Crystal record: LuNiSn4 (Cmmm)

The starting structure is Materials Project mp-31433.

Method
VASP relaxed the atoms and the lattice in PBE, with PBE PAW potentials (Ni_pv, Sn_d, Lu_3), a 520 eV cutoff, Gaussian smearing of 0.1 eV and 6×6×6 k-points along the computed cell's own vectors. The spins are collinear and spin–orbit coupling is left out, so no moment has an orbital part. An atom's moment is the part within a sphere round it, so the atoms' moments needn't add up to the cell's.

Computing times, on virtual CPUs of a shared Intel Xeon server
Method | k-points | Work | Runs | Total CPU time
PBE (VASP) | 6×6×6 | 1 cell of 12 atoms, relaxed | 8 | 15 h
A total includes any relaxation, mostly from another method's geometry, and further runs for band edges, spin states, other properties or references, whose cells and meshes can differ.

A machine-learned potential finds that the relaxed structure, once disturbed, distorts and gains about 44 meV per atom or more. The PBE formation energy is against the pure elements, each relaxed by the same method, and has no fitted corrections. In a test on known compounds, such values lay typically 0.05 eV per atom from measured enthalpies, and over 0.18 in one case of ten. It doesn't show whether the crystal is stable against other compounds.

Results
Property | Method and value
Net spin moment of the 12-atom cell | PBE gives 0.00 μB
Formation energy | PBE gives −0.291 eV/atom
Volume | PBE gives 23.16 Å³ per atom

In PBE the state given has no atom with a moment of 0.1 μB or more, and no gap or one of under 0.1 eV. Its spins started with sizes of 1.5 μB on Ni. The crystal was first relaxed from a start with parallel spins, and two other patterns of signs were then tried at that geometry. Both ended with much the same moments as the first. An order that wasn't tried may lie lower. The relaxation kept the symmetry of the atoms and their starting spins. Any distortions of under 0.02 Å were then averaged out.

Structure
The crystal is orthorhombic (Cmmm). Its 12-atom cell in POSCAR format:
LuNiSn4
1.0
4.389 0 0
0 0 4.4773
2.1945 -14.143 0
Ni Sn Lu
2 8 2
Direct
0.0535 0.5 0.8931
0.9465 0.5 0.1069
0.5 0.5 0
0 0 0
0.2135 0.5 0.5731
0.7865 0.5 0.4269
0.6112 0.5 0.7776
0.3888 0.5 0.2224
0.1102 0 0.7797
0.8898 0 0.2203
0.3048 0 0.3905
0.6952 0 0.6095

Spin moments in μB, in the same order of atoms:
PBE: 0.00 0.00 0.00 0.00 0.00 0.00 0.00 0.00 0.00 0.00 0.00 0.00